Computed properties of NbTi3C4 (R-3m)

The starting structure is that of Zr3NbC4 (R-3m), with Zr replaced by Ti.

VASP relaxed the cell in LDA, with PBE PAW potentials (C, Ti_sv, Nb_sv), a 520 eV cutoff, Gaussian smearing of 0.1 eV. A copy was also relaxed with the machine-learned potential MACE-MPA-0.

Computing times, on virtual CPUs of a shared server
Method | k-points | One run
LDA (VASP) | 13×13×13 | 3.3 min on 6 CPUs
r2SCAN (VASP) | 13×13×13 | 5 min on 16 CPUs
MACE-MPA-0 | n/a | under 1 s on 1 CPU
One run is the wall time to compute the 8-atom cell from scratch, at fixed geometry with those k-points, plus any analysis of its bands, orbitals and charges, which differs between methods.

The density of states is a broadened average over interpolated bands, and can be 20% or more from the value at the Fermi level itself. The formation energy's elemental references include diamond-cubic C. The k-mesh alone can make changes of about 3% in the density of states, so its trend here is hardly resolved.

Method | Formation energy (eV/atom) | Volume per atom (Å³) | Bulk modulus (GPa) | Density of states at E_F (states/eV per atom)
LDA | −0.875 | 10.01 | n/a | 0.25
MACE-MPA-0 | −0.810 | 10.48 | 281 | n/a

It has no band gap in LDA, and the states at the Fermi level are mainly Ti d, C p and Nb d.

At 0 K, MACE-MPA-0 finds no imaginary vibration in a supercell of 32 atoms.

The crystal is trigonal (R-3m). Its primitive cell in POSCAR format:
NbTi3C4
1.0
-3.0525 0 0
-1.5262 2.6435 0
-1.5262 0.8812 -9.9283
C Ti Nb
4 3 1
Direct
0.6233 0.6233 0.13
0.8745 0.8745 0.3766
0.3767 0.3767 0.87
0.1255 0.1255 0.6234
0.7516 0.7516 0.7451
0.5 0.5 0.5
0.2484 0.2484 0.2549
0 0 0